Relaxed structures: LiAg2BiCl6

In LiAg2BiCl6, every Bi atom was replaced by P, In or Sb. Each began in the structure of LiAg2BiCl6, and the atoms and the lattice relaxed within its symmetry.

LiAg2BiCl6 (R3), relaxed in r2SCAN (VASP):
{"group": "R3", "cell": {"a": 6.822, "c": 18.105}, "sites": [["Ag", "3a", 0, 0, 0.2896], ["Ag", "3a", 0, 0, 0.7909], ["Bi", "3a", 0, 0, 0.4957], ["Cl", "9b", 0.0295, 0.6905, 0.0698], ["Cl", "9b", 0.0407, 0.3581, 0.5744], ["Li", "3a", 0, 0, 0.9994]]}

LiAg2BiCl6 (R3), relaxed in SCAN (VASP):
{"group": "R3", "cell": {"a": 6.797, "c": 18.034}, "sites": [["Ag", "3a", 0, 0, 0.2899], ["Ag", "3a", 0, 0, 0.7901], ["Bi", "3a", 0, 0, 0.4958], ["Cl", "9b", 0.0286, 0.6901, 0.0698], ["Cl", "9b", 0.0403, 0.3582, 0.5746], ["Li", "3a", 0, 0, 0.9991]]}

LiAg2BiCl6 (R3), relaxed in WC (SIESTA):
{"group": "R3", "cell": {"a": 6.795, "c": 17.534}, "sites": [["Ag", "3a", 0, 0, 0.2072], ["Ag", "3a", 0, 0, 0.7084], ["Bi", "3a", 0, 0, 0.5014], ["Cl", "9b", 0.005, 0.2966, 0.0929], ["Cl", "9b", 0.0124, 0.6926, 0.5999], ["Li", "3a", 0, 0, 0.9965]]}

LiAg2PCl6 (R3), relaxed in PBEsol (GPAW):
{"group": "R3", "cell": {"a": 6.999, "c": 22.768}, "sites": [["Ag", "3a", 0, 0, 0.4221], ["Ag", "3a", 0, 0, 0.7034], ["Cl", "9b", 0.0186, 0.6843, 0.039], ["Cl", "9b", 0.0853, 0.3936, 0.2317], ["Li", "3a", 0, 0, 0.0461], ["P", "3a", 0, 0, 0.5246]]}

LiAg2PCl6 (R3), relaxed in WC (SIESTA):
{"group": "R3", "cell": {"a": 6.865, "c": 21.751}, "sites": [["Ag", "3a", 0, 0, 0.3018], ["Ag", "3a", 0, 0, 0.5793], ["Cl", "9b", 0.0135, 0.2762, 0.4299], ["Cl", "9b", 0.0281, 0.6934, 0.6353], ["Li", "3a", 0, 0, 0.9426], ["P", "3a", 0, 0, 0.4725]]}

LiAg2InCl6 (R3), relaxed in PBEsol (GPAW):
{"group": "R3", "cell": {"a": 6.615, "c": 17.344}, "sites": [["Ag", "3a", 0, 0, 0.2807], ["Ag", "3a", 0, 0, 0.7911], ["Cl", "9b", 0.0405, 0.6906, 0.0728], ["Cl", "9b", 0.0408, 0.3377, 0.5736], ["In", "3a", 0, 0, 0.4945], ["Li", "3a", 0, 0, 0.0028]]}

LiAg2InCl6 (R3), relaxed in WC (SIESTA):
{"group": "R3", "cell": {"a": 6.666, "c": 16.986}, "sites": [["Ag", "3a", 0, 0, 0.2792], ["Ag", "3a", 0, 0, 0.7913], ["Cl", "9b", 0.04, 0.6877, 0.0705], ["Cl", "9b", 0.0455, 0.3432, 0.5746], ["In", "3a", 0, 0, 0.4958], ["Li", "3a", 0, 0, 0.0065]]}

LiAg2SbCl6 (R3), unstable to distortion according to a learned potential, relaxed in PBEsol (GPAW):
{"group": "R3", "cell": {"a": 6.711, "c": 17.755}, "sites": [["Ag", "3a", 0, 0, 0.288], ["Ag", "3a", 0, 0, 0.7927], ["Cl", "9b", 0.0311, 0.6857, 0.0707], ["Cl", "9b", 0.0385, 0.3552, 0.5741], ["Li", "3a", 0, 0, 0.9984], ["Sb", "3a", 0, 0, 0.4948]]}

LiAg2SbCl6 (R3), unstable to distortion according to a learned potential, relaxed in SCAN (VASP):
{"group": "R3", "cell": {"a": 6.78, "c": 17.78}, "sites": [["Ag", "3a", 0, 0, 0.2089], ["Ag", "3a", 0, 0, 0.718], ["Cl", "9b", 0.0105, 0.6425, 0.2617], ["Cl", "9b", 0.0215, 0.3765, 0.758], ["Li", "3a", 0, 0, 0.0007], ["Sb", "3a", 0, 0, 0.5053]]}

LiAg2SbCl6 (R3), unstable to distortion according to a learned potential, relaxed in WC (SIESTA):
{"group": "R3", "cell": {"a": 6.77, "c": 17.274}, "sites": [["Ag", "3a", 0, 0, 0.2085], ["Ag", "3a", 0, 0, 0.7129], ["Cl", "9b", 0.0127, 0.3026, 0.0925], ["Cl", "9b", 0.0156, 0.6981, 0.5981], ["Li", "3a", 0, 0, 0.9965], ["Sb", "3a", 0, 0, 0.5022]]}

LiAg2InCl6 (R3), held on the lattice of LiAg2BiCl6, relaxed in r2SCAN (VASP):
{"group": "R3", "cell": {"a": 6.823, "c": 18.102}, "sites": [["Ag", "3a", 0, 0, 0.2007], ["Ag", "3a", 0, 0, 0.7215], ["Cl", "9b", 0.0163, 0.7099, 0.597], ["Cl", "9b", 0.0385, 0.3399, 0.1009], ["In", "3a", 0, 0, 0.5088], ["Li", "3a", 0, 0, 0.9669]]}

LiAg2InCl6 (R3), held on the lattice of LiAg2BiCl6, relaxed in PBEsol (GPAW):
{"group": "R3", "cell": {"a": 6.745, "c": 17.958}, "sites": [["Ag", "3a", 0, 0, 0.1997], ["Ag", "3a", 0, 0, 0.7186], ["Cl", "9b", 0.0091, 0.7052, 0.5968], ["Cl", "9b", 0.033, 0.3362, 0.0998], ["In", "3a", 0, 0, 0.5082], ["Li", "3a", 0, 0, 0.9752]]}

LiAg2InCl6 (R3), held on the lattice of LiAg2BiCl6, relaxed in WC (SIESTA):
{"group": "R3", "cell": {"a": 6.796, "c": 17.533}, "sites": [["Ag", "3a", 0, 0, 0.2032], ["Ag", "3a", 0, 0, 0.7151], ["Cl", "9b", 0.0054, 0.3713, 0.7627], ["Cl", "9b", 0.0108, 0.7061, 0.5969], ["In", "3a", 0, 0, 0.5053], ["Li", "3a", 0, 0, 0.9893]]}
